Crystal record: Mg3PtPd2 (P4/mmm)

The starting structure is a calculated one from the Alexandria database (agm003436126).

Method
Structure relaxed by r2SCAN in our DFT code. Relaxed separately: PBEsol (our DFT code), the machine-learned potential MACE-MPA-0 and the hybrid HSE06 (our DFT code).

Computing times, on virtual CPUs of a shared AMD EPYC server
Method | k-points | One run
r2SCAN (our DFT code) | 12×12×4 | 54 s on 1 CPU
r2SCAN (VASP) | 12×12×4 | not given
PBEsol (our DFT code) | 12×12×4 | 34 s on 1 CPU
MVS (VASP) | 12×12×4 | not given
r2SCAN (our DFT code, second run) | 12×12×4 | 29 s on 1 CPU
HSE06 (our DFT code) | 11×11×4 | 72 s on 6 CPUs
MACE-MPA-0 | n/a | under 1 s on 1 CPU
One run is the wall time to compute the 6-atom cell from scratch, at fixed geometry with those k-points, plus any analysis of its bands, orbitals and charges, which differs between methods.

HSE06 tends to make a metal's bands too wide and its moments too large, so a GGA is often nearer to measurement. The density of states is a broadened average over interpolated bands, and can be 20% or more from the value at the Fermi level itself.

Structure
data_Mg3PtPd2
_symmetry_space_group_name_H-M 'P4/mmm'
_symmetry_Int_Tables_number 123
_cell_length_a 3.018
_cell_length_b 3.018
_cell_length_c 10.261
_cell_angle_alpha 90
_cell_angle_beta 90
_cell_angle_gamma 90
loop_
_atom_site_label
_atom_site_fract_x
_atom_site_fract_y
_atom_site_fract_z
Mg1 0 0 0
Mg2 0 0 0.3343
Pd1 0.5 0.5 0.1658
Pt1 0.5 0.5 0.5

Properties
Method | Formation energy (eV/atom) | Bulk modulus (GPa) | Density of states within 0.4 eV of E_F (states/eV per atom)
r2SCAN | −0.786 | n/a | 0.26
PBEsol | −0.741 | 116 | 0.26
MACE-MPA-0 | −0.778 | 96 | n/a
HSE06 | −0.910 | n/a | 0.20

Stability
At 0 K, PBEsol finds no imaginary vibration at the zone centre.